Crystal record: V2WTi2 (R-3m)

This crystal was built from V2WMo2 (R-3m) by replacing Mo by Ti.

We optimised the atoms and lattice with plane-wave r2SCAN in our DFT code, keeping the symmetry. For comparison we relaxed it with PBEsol (our DFT code).

Computing times, on virtual CPUs of a shared Intel Xeon server
Method | k-points | One run
r2SCAN (our DFT code) | 11×11×11 | 1.8 min on 1 CPU
PBEsol (our DFT code) | 11×11×11 | 72 s on 1 CPU
OFR2 (VASP) | 11×11×11 | not given
SCAN (VASP) | 11×11×11 | not given
HSE06 (our DFT code) | 9×9×9 | 1.7 min on 6 CPUs
One run is the wall time to compute the 5-atom cell from scratch, at fixed geometry with those k-points, plus any analysis of its bands, orbitals and charges, which differs between methods.

The plasma energy is the unscreened one, from the bands' slopes on the Fermi surface, which was sampled on a fine grid of its own, and not on the k-mesh. It is not the plasmon's energy, which is shifted by transitions between bands. Among metals that have been measured, Drude fits to optical data mostly come within 10% of such values for simple and noble metals. They are up to about 40% lower for transition metals and their compounds, and lower still for strongly correlated ones. The mean over directions is a root mean square. Spin-orbit coupling can matter with W: in tests on metals with 5d elements, it lowered the plasma energy by 5% typically and 17% at most. The resistivity is only the part that phonons cause in a perfect, ordered crystal, by the Boltzmann equation with harmonic phonons and no thermal expansion. In tests, half of 74 compounds measured 1.1 to 2 times r2SCAN's value, or 1.2 to 2.1 times PBEsol's, in part from their defects. A quarter measured more, carbides often several times as much, and a few about a third less than was computed. Spin-orbit coupling is left out, and can matter with W: in tests with Ta, W, Re, Ir and Pt, leaving it out put the resistivity 4 to 36% low. With a mean free path under about 3 nm a real metal's resistivity begins to saturate. That is left out, and may be why PBEsol puts titanium's and vanadium's about 25% high. Vanadium's is 60% high in r2SCAN, which makes its coupling too strong. The mean over directions is the inverse of the mean conductivity, and is near a polycrystal's value.

The crystal is trigonal (R-3m). Its primitive cell in extended XYZ format, in Å:
5
Lattice="2.2227 1.2833 4.3898 -2.2227 1.2833 4.3898 0 -2.5665 4.3898" pbc="T T T"
V 0 0 5.354
V 0 0 7.816
Ti 0 0 2.743
Ti 0 0 10.426
W 0 0 0

Property | Method and value
Formation energy (eV/atom) | r2SCAN gives 0.036, PBEsol gives 0.024
Volume per atom (Å³) | r2SCAN gives 15.03, PBEsol gives 14.64
Resistivity from phonons at 300 K (mean over directions), in μΩ cm | r2SCAN gives 55.2, PBEsol gives 48.9
Drude plasma energy (mean over directions), in eV | r2SCAN gives 4.76, PBEsol gives 4.98

It has no band gap in r2SCAN, and the states at the Fermi level are mainly V d and Ti d. It has none in HSE06 either. The machine-learned potential SevenNet-l3i5 disagrees on the formation energy, giving −0.097 eV/atom.

At 0 K, r2SCAN finds no imaginary vibration in a supercell of 320 atoms. In r2SCAN it is unstable against its elements.